Relaxed structures: PbCd2S2Se

In PbCd2S2Se, every Cd atom was replaced by Mg, Zn or Hg. Each began in the structure of PbCd2S2Se, and the atoms and the lattice relaxed within its symmetry.

PbHg2S2Se (P3m1), held on the lattice of PbCd2S2Se, relaxed in PBE (VASP):
{"group": "P3m1", "cell": {"a": 4.33, "c": 11.279}, "sites": [["Hg", "1a", 0, 0, 0.0046], ["Hg", "1c", "2/3", "1/3", 0.3275], ["Pb", "1b", "1/3", "2/3", 0.6714], ["S", "1b", "1/3", "2/3", 0.9386], ["S", "1c", "2/3", "1/3", 0.5606], ["Se", "1a", 0, 0, 0.2473]]}
